Relaxed structures: ScGaAlN3

Biaxial strain was applied to ScGaAlN3 in the (001) plane. Positive strain is tensile. Indices refer to the conventional cell of the ordered crystal (Imm2). The atoms and the rest of the lattice relaxed, so that the only stress is the imposed one.

ScGaAlN3 (Imm2), -1% biaxial strain in the (001) plane, relaxed in PBE (VASP):
{"group": "Imm2", "cell": {"a": 2.996, "b": 4.343, "c": 9.08}, "sites": [["Al", "2b", 0, 0.5, 0.0007], ["Ga", "2b", 0, 0.5, 0.664], ["N", "2a", 0, 0, 0.0079], ["N", "2a", 0, 0, 0.3428], ["N", "2a", 0, 0, 0.653], ["Sc", "2b", 0, 0.5, 0.3315]]}

ScGaAlN3 (Imm2), -1% biaxial strain in the (001) plane, relaxed in LDA (GPAW):
{"group": "Imm2", "cell": {"a": 2.952, "b": 4.255, "c": 8.932}, "sites": [["Al", "2b", 0, 0.5, 0.0006], ["Ga", "2b", 0, 0.5, 0.6658], ["N", "2a", 0, 0, 0.0062], ["N", "2a", 0, 0, 0.342], ["N", "2a", 0, 0, 0.6538], ["Sc", "2b", 0, 0.5, 0.3317]]}

ScGaAlN3 (Imm2), +1% biaxial strain in the (001) plane, relaxed in PBE (VASP):
{"group": "Imm2", "cell": {"a": 3.057, "b": 4.431, "c": 9.002}, "sites": [["Al", "2b", 0, 0.5, 0.0005], ["Ga", "2b", 0, 0.5, 0.6642], ["N", "2a", 0, 0, 0.0079], ["N", "2a", 0, 0, 0.3424], ["N", "2a", 0, 0, 0.6535], ["Sc", "2b", 0, 0.5, 0.3316]]}

ScGaAlN3 (Imm2), +1% biaxial strain in the (001) plane, relaxed in LDA (GPAW):
{"group": "Imm2", "cell": {"a": 3.012, "b": 4.341, "c": 8.847}, "sites": [["Al", "2b", 0, 0.5, 0.0004], ["Ga", "2b", 0, 0.5, 0.6658], ["N", "2a", 0, 0, 0.0062], ["N", "2a", 0, 0, 0.3415], ["N", "2a", 0, 0, 0.6542], ["Sc", "2b", 0, 0.5, 0.3318]]}

ScGaAlN3 (Imm2), +2% biaxial strain in the (001) plane, relaxed in PBE (VASP):
{"group": "Imm2", "cell": {"a": 3.087, "b": 4.475, "c": 8.969}, "sites": [["Al", "2b", 0, 0.5, 0.0004], ["Ga", "2b", 0, 0.5, 0.6643], ["N", "2a", 0, 0, 0.0078], ["N", "2a", 0, 0, 0.3422], ["N", "2a", 0, 0, 0.6537], ["Sc", "2b", 0, 0.5, 0.3316]]}

ScGaAlN3 (Imm2), +2% biaxial strain in the (001) plane, relaxed in LDA (GPAW):
{"group": "Imm2", "cell": {"a": 3.042, "b": 4.384, "c": 8.811}, "sites": [["Al", "2b", 0, 0.5, 0.0003], ["Ga", "2b", 0, 0.5, 0.6658], ["N", "2a", 0, 0, 0.0063], ["N", "2a", 0, 0, 0.3413], ["N", "2a", 0, 0, 0.6545], ["Sc", "2b", 0, 0.5, 0.3319]]}

ScGaAlN3 (Imm2), +2% biaxial strain in the (001) plane, other dimensions held, relaxed in PBE (VASP):
{"group": "Imm2", "cell": {"a": 3.087, "b": 4.475, "c": 9.039}, "sites": [["Al", "2b", 0, 0.5, 0.0005], ["Ga", "2b", 0, 0.5, 0.6638], ["N", "2a", 0, 0, 0.0079], ["N", "2a", 0, 0, 0.3425], ["N", "2a", 0, 0, 0.6537], ["Sc", "2b", 0, 0.5, 0.3315]]}

ScGaAlN3 (Imm2), +2% biaxial strain in the (001) plane, other dimensions held, relaxed in LDA (GPAW):
{"group": "Imm2", "cell": {"a": 3.042, "b": 4.384, "c": 8.888}, "sites": [["Al", "2b", 0, 0.5, 0.0005], ["Ga", "2b", 0, 0.5, 0.6655], ["N", "2a", 0, 0, 0.0063], ["N", "2a", 0, 0, 0.3414], ["N", "2a", 0, 0, 0.6544], ["Sc", "2b", 0, 0.5, 0.3319]]}
